Relaxed structures from a DFT study of interstitial Mo in Pb2ZrTiO6 (R3m)

They can include metastable forms and reference structures, such as a clean host or a free molecule. Learned potentials proposed many of the starting structures, and made any amorphous part.

A periodic cell (36 O, 12 Pb, 6 Ti and 6 Zr atoms), relaxed in DD-RSH-CAM:
60
Lattice="5.7339 -6.621 -4.7477 -2.867 8.2762 -4.7477 5.7339 6.621 4.7477" pbc="T T T"
O 4.289 2.393 -7.649
Ti 2.784 1.639 -6.223
O 5.659 -1.682 -5.284
O 4.284 0.849 -5.332
O 2.911 3.319 -5.333
O 1.431 5.81 -5.325
O 4.327 5.798 -5.315
O 7.166 5.8 -5.33
Pb 2.945 -1.672 -4.725
Pb 5.608 3.33 -4.74
Pb 2.91 8.247 -4.719
Zr 5.77 0.005 -3.866
Zr 2.763 4.927 -3.857
Zr 8.516 5.007 -3.845
O 7.238 -0.887 -2.854
O 4.18 -0.822 -2.885
O 5.61 1.755 -2.877
O 4.342 4.128 -2.899
O 7.044 4.067 -2.855
O 2.948 6.689 -2.9
O 8.636 6.735 -2.852
O 1.522 8.999 -2.868
O 4.243 9.02 -2.859
O 7.302 9.092 -2.865
O 1.274 4.06 -2.849
Pb 5.779 -3.319 -2.389
Pb 3.055 1.594 -2.424
Pb 8.758 1.758 -2.414
Pb 5.448 6.578 -2.448
Pb -0.155 6.784 -2.421
Ti 2.869 -1.654 -1.478
Ti 8.59 -1.622 -1.468
Ti 0.049 3.333 -1.458
Ti 5.783 3.317 -1.475
Ti 2.812 8.325 -1.466
O 2.873 -0.02 -0.591
O 4.285 2.471 -0.592
O 10.006 2.48 -0.572
O 5.664 4.946 -0.573
O 1.419 7.45 -0.57
O 4.263 7.431 -0.572
O 4.322 12.397 -0.562
O 8.6 -0.02 -0.545
O 1.367 2.47 -0.525
O 7.133 2.501 -0.541
O 7.19 7.482 -0.513
O 2.889 9.901 -0.54
Pb 0.047 0.08 0.022
Pb 2.915 4.995 0.034
Pb 5.577 9.94 0.03
Zr 2.915 1.684 0.878
Zr 8.61 1.651 0.907
Zr 5.761 6.63 0.871
O 2.864 3.4 1.871
O 8.631 3.411 1.87
O 4.23 5.717 1.864
O 7.193 5.676 1.89
O 5.607 8.358 1.876
O 4.287 10.678 1.853
Pb 5.758 3.477 2.353

A periodic cell (1 Mo, 36 O, 12 Pb, 6 Ti and 6 Zr atoms, charge +4, net moment 2 μB), relaxed in HSE06:
61
Lattice="5.7339 -6.621 -4.7477 -2.867 8.2762 -4.7477 5.7339 6.621 4.7477" pbc="T T T"
O 4.189 2.393 -7.589
Mo 1.338 4.073 -6.377
Ti 2.961 1.49 -6.259
O 4.276 0.759 -5.28
O 2.725 3.251 -5.266
O 1.342 5.7 -5.267
O 7.116 5.692 -5.321
O 4.303 5.761 -5.302
O 5.643 -1.748 -5.177
Pb 3.043 -1.643 -4.805
Pb 5.769 3.473 -4.813
Zr 8.576 5.063 -3.884
Zr 5.719 0.099 -3.846
Zr 2.883 4.986 -3.837
O 7.169 -0.948 -2.852
O 4.319 4.005 -2.881
O 7.057 4.101 -2.882
O 4.133 9.018 -2.927
Pb 6.287 -2.942 -2.796
O 4.177 -0.879 -2.835
O 5.692 1.755 -2.807
O 2.799 6.69 -2.831
O 8.498 6.75 -2.831
O 1.457 9.003 -2.786
O 7.099 9.132 -2.797
O 1.377 4.06 -2.713
Pb 8.599 1.827 -2.544
Pb 2.907 1.884 -2.509
Pb 0.184 6.67 -2.465
Pb 5.798 6.675 -2.409
Ti 8.705 -1.642 -1.495
Ti 2.769 -1.497 -1.506
Ti 5.688 3.328 -1.515
Ti 2.853 8.293 -1.524
Ti 0.034 3.345 -1.448
O 8.534 -0.061 -0.569
O 9.956 2.441 -0.603
O 4.227 2.508 -0.559
O 7.076 2.504 -0.56
O 5.59 4.973 -0.588
O 4.246 12.452 -0.564
O 2.81 -0.026 -0.492
O 7.206 7.342 -0.547
O 1.449 7.404 -0.54
O 4.32 7.51 -0.525
O 2.963 9.892 -0.508
O 1.292 2.4 -0.448
Pb 5.751 -0.065 -0.092
Pb 0.08 0.214 -0.075
Pb 3.025 5.073 -0.143
Pb 5.328 9.68 0.157
Zr 8.448 1.581 0.639
Zr 2.916 1.62 0.884
Zr 5.786 6.546 0.866
O 8.604 3.247 1.949
O 2.734 3.398 1.867
O 7.219 5.621 1.919
O 4.214 5.678 1.885
O 5.651 8.327 1.861
O 4.31 10.648 1.875
Pb 5.858 3.332 2.313

A periodic cell (1 Mo, 36 O, 12 Pb, 6 Ti and 6 Zr atoms, charge +3, net moment 3 μB), relaxed in DD-RSH-CAM:
61
Lattice="5.7339 -6.621 -4.7477 -2.867 8.2762 -4.7477 5.7339 6.621 4.7477" pbc="T T T"
O 4.217 2.498 -7.553
Ti 2.885 1.694 -6.189
O 5.61 -1.583 -5.341
O 4.283 0.896 -5.268
O 4.323 5.812 -5.301
O 1.513 5.896 -5.342
O 7.225 5.955 -5.27
O 2.862 3.307 -5.22
Pb 3.126 -1.758 -4.909
Pb 5.66 3.274 -4.747
Pb 2.789 8.203 -4.729
Mo 5.694 -4.915 -4.03
Zr 5.795 0.053 -3.918
Zr 8.599 4.915 -3.834
Zr 2.885 4.951 -3.798
O 4.233 -0.886 -2.882
O 7.166 -0.955 -2.799
O 5.653 1.775 -2.835
O 4.375 4.138 -2.829
O 1.335 4.188 -2.781
O 7.027 4.169 -2.837
O 2.841 6.766 -2.829
O 4.182 9.145 -2.77
O 7.185 9.135 -2.801
O 1.553 9.155 -2.82
O 8.547 6.659 -2.732
Pb 8.772 1.537 -2.47
Pb 5.991 6.521 -2.533
Pb -0.146 6.591 -2.463
Pb 2.8 11.261 -2.499
Pb 3.016 1.514 -2.447
Pb 5.792 -2.845 -2.251
Ti 0.047 3.402 -1.708
Ti 2.885 -1.701 -1.579
Ti 8.609 -1.615 -1.51
Ti 5.765 3.314 -1.482
Ti 2.875 8.2 -1.446
O 8.532 0.032 -0.559
O 3.01 0.066 -0.554
O 1.387 2.584 -0.483
O 4.274 2.614 -0.522
O 7.114 2.551 -0.505
O 10.016 2.562 -0.503
O 5.69 5.021 -0.54
O 1.444 7.494 -0.497
O 4.28 7.56 -0.452
O 7.13 7.565 -0.514
O 2.868 9.968 -0.535
O 4.316 12.58 -0.471
Pb 5.747 9.73 -0.224
Pb 2.977 4.784 -0.092
Zr 5.777 6.615 0.777
Zr 2.936 1.635 0.868
Zr 8.455 1.648 0.862
O 2.988 3.471 1.886
O 8.537 3.468 1.932
O 5.676 8.458 1.874
O 4.259 5.933 2.036
O 4.37 10.772 1.951
O 7.158 5.896 2.109
Pb 5.806 6.032 3.991
